Orthorhombic Co2PtO4 from first principles

This crystal was modelled from Co2RuO4 (Imma) by replacing Ru by Pt.

Method
We optimised the atoms and lattice with plane-wave PBE in our DFT code, keeping the symmetry. For comparison we relaxed it with the machine-learned potential PET-OMat-S and r2SCAN (our DFT code).

Computing times, on virtual CPUs of a shared Intel Xeon (Granite Rapids) server
Method | k-points | One run
PBE (our DFT code) | 8×8×8 | 1.7 min on 8 CPUs
r2SCAN (our DFT code) | 8×8×8 | 89 s on 12 CPUs
HSE03 (our DFT code) | 4×4×4 | 3.2 min on 12 CPUs
PET-OMat-S | n/a | under 1 s on 1 CPU
One run is the wall time to compute the 14-atom cell from scratch, at fixed geometry with those k-points, plus any analysis of its bands, orbitals and charges, which differs between methods.

The density of states is a broadened average over interpolated bands, and can be 20% or more from the value at the Fermi level itself. Spin-orbit coupling is left out of the properties listed below, though the crystal holds Pt. Bulk Co2PtO4 was computed with parallel spins. At its relaxed geometry under PBE, the lower of two antiparallel starts ends about 115 meV per magnetic atom lower, so the moment, gap and stability given are not the ground state's.

Structure
The crystal is orthorhombic, Imma (No. 74), with a = 5.811 Å, b = 6.157 Å, c = 8.779 Å. Its sites are O 8i (0.235, 1/4, 0.000), 8h (0, 0.018, 0.233); Co 4e (0, 1/4, 0.642), 4c (1/4, 1/4, 1/4); Pt 4a (0, 0, 0).

Properties
Band gap (eV): PBE gives 0.00, r2SCAN gives 0.37
Formation energy (eV/atom): PBE gives −0.588, r2SCAN gives −0.942
Spin moment per atom (μB): PBE gives 0.82, r2SCAN gives 0.86
Volume per atom (Å³): PBE gives 11.22, PET-OMat-S gives 11.49, r2SCAN gives 11.07
Bulk modulus (GPa): PET-OMat-S gives 130
Density of states within 0.4 eV of E_F (states/eV per atom): PBE gives 0.66

It has no band gap in PBE, and the states at the Fermi level are mainly Co d. Local-orbital PBE in the program CP2K has no result, as it didn't converge within the allowed steps.

Stability
At 0 K, PET-OMat-S finds no imaginary vibration at the zone centre.